Relaxed structures: NaNbO3

In NaNbO3, a fraction x of the Na atoms was replaced by K. Every composition used one cell of 10 atoms with 2 of these sites, and the atoms and the lattice relaxed.

KNaNb2O6 (R3), relaxed in PBE (VASP):
{"group": "R3", "cell": {"a": 5.45, "c": 16.896}, "sites": [["K", "3a", 0, 0, 0.6365], ["Na", "3a", 0, 0, 0.3589], ["Nb", "3a", 0, 0, 0.1509], ["Nb", "3a", 0, 0, 0.8478], ["O", "9b", 0.005, 0.6124, 0.4329], ["O", "9b", 0.103, 0.3426, 0.9025]]}

KNbO3 (R-3), relaxed in PBE (VASP):
{"group": "R-3", "cell": {"a": 5.499, "c": 17.968}, "sites": [["K", "6c", 0, 0, 0.3621], ["Nb", "6c", 0, 0, 0.154], ["O", "18f", 0.006, 0.5792, 0.4351]]}
